Relaxed structures: K2HF

Films of K2HF with (10-10) faces were cut to different thicknesses. Each has the bulk's composition, and bare surfaces. Indices refer to the conventional cell of the ordered crystal (R-3m). On the cubic axes of the simpler crystal in which H and F aren't told apart, (10-10) is of the type {211}. The in-plane lattice was held at the bulk's, and all atoms relaxed.

K2HF (R-3m), relaxed in HSE06:
{"group": "R-3m", "cell": {"a": 3.887, "c": 19.089}, "sites": [["F", "3b", 0, 0, 0.5], ["H", "3a", 0, 0, 0], ["K", "6c", 0, 0, 0.2465]]}

K2HF (R-3m), relaxed in r2SCAN+D4:
{"group": "R-3m", "cell": {"a": 3.848, "c": 18.886}, "sites": [["F", "3b", 0, 0, 0.5], ["H", "3a", 0, 0, 0], ["K", "6c", 0, 0, 0.246]]}

The (10-10) surface of K2HF (R-3m), 6.7 Å film, relaxed in HSE06:
24
Lattice="3.8867 0 0 0 19.0851 0 0 0 18.5429" pbc="T T F"
K 0 1.236 5.841
F 1.943 2.67 6.167
K 1.943 15.886 6.507
H 0 7.168 6.742
H 1.943 18.407 6.847
K 1.943 5.121 7.199
K 1.943 8.779 7.317
F 0 15.336 7.928
H 1.943 11.617 8.319
F 0 3.978 8.693
K 1.943 2.225 8.754
K 0 17.792 9.172
K 1.943 14.016 9.371
F 1.943 8.745 9.85
K 0 10.499 9.789
H 0 1.107 10.224
F 1.943 16.473 10.615
K 0 3.945 11.226
K 0 7.602 11.344
H 0 13.401 11.696
H 1.943 5.556 11.801
K 0 15.923 12.036
F 0 10.054 12.376
K 1.943 11.487 12.702

The (10-10) surface of K2HF (R-3m), 6.7 Å film, relaxed in PBEsol:
24
Lattice="3.8402 0 0 0 18.8548 0 0 0 18.5429" pbc="T T F"
K 0 1.234 5.867
F 1.92 2.66 6.186
K 1.92 15.709 6.537
H 0 7.09 6.796
H 1.92 18.214 6.902
K 1.92 5.076 7.232
K 1.92 8.703 7.347
F 0 15.16 7.949
H 1.92 11.463 8.326
K 1.92 2.195 8.735
F 0 3.925 8.687
K 0 17.582 9.18
K 1.92 13.842 9.363
K 0 10.375 9.808
F 1.92 8.645 9.856
H 0 1.107 10.217
F 1.92 16.265 10.594
K 0 3.866 11.196
K 0 7.493 11.311
H 0 13.211 11.641
H 1.92 5.48 11.747
K 0 15.715 12.006
F 0 9.909 12.357
K 1.92 11.336 12.676

The (10-10) surface of K2HF (R-3m), 6.7 Å film, relaxed in r2SCAN:
24
Lattice="3.8621 0 0 0 18.9352 0 0 0 18.5429" pbc="T T F"
K 0 1.238 5.858
F 1.931 2.67 6.198
K 1.931 15.684 6.538
H 0 7.121 6.817
H 1.931 18.248 6.876
K 1.931 5.083 7.263
K 1.931 8.769 7.332
F 0 15.205 7.987
H 1.931 11.553 8.261
K 1.931 2.172 8.748
F 0 3.895 8.687
K 0 17.631 9.136
K 1.931 13.927 9.407
K 0 10.452 9.795
F 1.931 8.728 9.856
H 0 1.071 10.282
F 1.931 16.354 10.556
K 0 3.854 11.211
K 0 7.541 11.28
H 1.931 5.502 11.726
H 0 13.311 11.667
K 0 15.875 12.005
F 0 9.953 12.345
K 1.931 11.386 12.685

The (10-10) surface of K2HF (R-3m), 6.7 Å film, relaxed in r2SCAN+D4:
24
Lattice="3.8484 0 0 0 18.8912 0 0 0 18.5429" pbc="T T F"
K 0 1.205 5.856
F 1.924 2.641 6.218
K 1.924 15.593 6.539
H 0 7.095 6.828
H 1.924 18.167 6.858
K 1.924 5.059 7.279
K 1.924 8.749 7.32
F 0 15.152 8.001
H 1.924 11.548 8.247
F 0 3.878 8.705
K 1.924 2.15 8.764
K 0 17.582 9.108
K 1.924 13.903 9.434
F 1.924 8.716 9.838
K 0 10.445 9.779
H 0 1.046 10.295
F 1.924 16.333 10.542
K 0 3.846 11.223
K 0 7.535 11.264
H 1.924 5.499 11.715
H 0 13.318 11.685
K 0 15.892 12.004
F 0 9.953 12.324
K 1.924 11.389 12.686
